Crystal record: V4Al6O15 (P1)

The starting structure is that of Al4B6O15 (R3), with Al replaced by V, and B replaced by Al.

VASP relaxed the atoms and the lattice in PBE+U, with PBE PAW potentials (O, Al, V_pv), a 520 eV cutoff, Gaussian smearing of 0.05 eV, U = 3.25 eV on V d and 4×4×4 k-points along the computed cell's own vectors. r2SCAN was run once at that geometry, with no U, from the same starting spins. The spins are collinear and spin–orbit coupling is left out, so no moment has an orbital part. An atom's moment is the part within a sphere round it, so the atoms' moments needn't add up to the cell's. In a test, such moments on V to Ni lay typically 0.2 to 0.4 μB from measured ordered moments. In a test, a search of spin orders like the one below ended with antiparallel spins for three in four known antiferromagnets, and with parallel ones for seven in eight ferromagnets.

Computing times, on virtual CPUs of a shared Intel Xeon server
Method | k-points | Work | Runs | Total CPU time
PBE+U (VASP) | 4×4×4 | 1 cell of 25 atoms, relaxed | 14 | 28 h
r2SCAN (VASP) | 4×4×4 | 1 cell of 25 atoms, fixed geometry | 1 | 3.4 h
A total includes any relaxation, mostly from another method's geometry, and further runs for band edges, spin states, other properties or references, whose cells and meshes can differ.

The atoms moved far, or the cell changed much in shape, as it relaxed. So its bonds may not be those of the starting structure. The PBE+U formation energy is against the pure elements, each relaxed by the same method but with no U on V. It includes the fitted corrections of Wang et al. (2021) that the Materials Project uses: −0.687 eV for each O and −1.700 eV for each V. In a test on known compounds, such values lay typically 0.05 eV per atom from measured enthalpies, and over 0.18 in one case of ten. It doesn't show whether the crystal is stable against other compounds.

The crystal is triclinic (P1). Its 25-atom cell in JSON:
{"lattice_angstrom": [[6.2987, 3.6282, 2.4754], [-6.2893, 3.5985, 2.4949], [-0.021, -7.2428, 2.5086]], "species": ["O", "O", "O", "O", "O", "O", "O", "O", "O", "O", "O", "O", "O", "O", "O", "Al", "Al", "Al", "Al", "Al", "Al", "V", "V", "V", "V"], "fractional": [[0.471, 0.9383, 0.9115], [0.5695, 0.3204, 0.4684], [0.3195, 0.4677, 0.5734], [0.4649, 0.5711, 0.32], [0.9366, 0.9133, 0.4666], [0.7312, 0.6999, 0.926], [0.7049, 0.9273, 0.7324], [0.1391, 0.9851, 0.247], [0.9825, 0.2476, 0.1434], [0.2516, 0.1392, 0.985], [0.7125, 0.4381, 0.1753], [0.4335, 0.1725, 0.7133], [0.1732, 0.7129, 0.4342], [0.9265, 0.7281, 0.6968], [0.9107, 0.4674, 0.9374], [0.742, 0.7916, 0.5206], [0.5243, 0.7429, 0.7932], [0.7915, 0.5231, 0.7433], [0.5032, 0.3405, 0.2221], [0.2174, 0.501, 0.3396], [0.3349, 0.2185, 0.5019], [0.208, 0.932, 0.7004], [0.7074, 0.2097, 0.9391], [0.9341, 0.7048, 0.208], [0.9916, 0.9888, 0.9829]]}

Spin moments in μB, in the same order of atoms:
PBE+U: 0.00 0.00 0.00 0.00 0.00 0.01 0.01 0.01 −0.02 0.00 0.01 −0.01 0.00 0.00 0.00 0.00 0.00 0.00 0.00 0.00 0.00 1.88 1.88 −1.88 −1.87
r2SCAN: −0.02 0.00 0.00 0.00 0.00 0.00 −0.01 −0.01 0.03 0.00 −0.02 0.02 0.01 0.00 0.00 0.00 0.00 0.00 0.00 0.00 0.00 −1.82 −1.83 1.83 1.81

Property | Method and value
Net spin moment of the 25-atom cell | PBE+U gives 0.00 μB, r2SCAN gives 0.01 μB
Formation energy | PBE+U gives −2.907 eV/atom
Volume | PBE+U gives 13.63 Å³ per atom

In PBE+U the state given has antiparallel spins that cancel, and a gap at the computed k-points. Its spins started with sizes of 3 μB on V. The crystal was first relaxed from a start with parallel spins, and two other patterns of signs were then tried at that geometry. The lower lay 138 meV per atom of V below the first state, so it was relaxed in its turn and is the one given. The first had parallel spins, with a net moment of 8.00 μB for this cell. An order that wasn't tried may lie lower. The relaxation kept the symmetry of the atoms and their starting spins. Any distortions of under 0.02 Å were then averaged out. The crystal started in the space group R3 and ended in P1. That change may belong to this one state at 0 K, and need not be seen in a sample.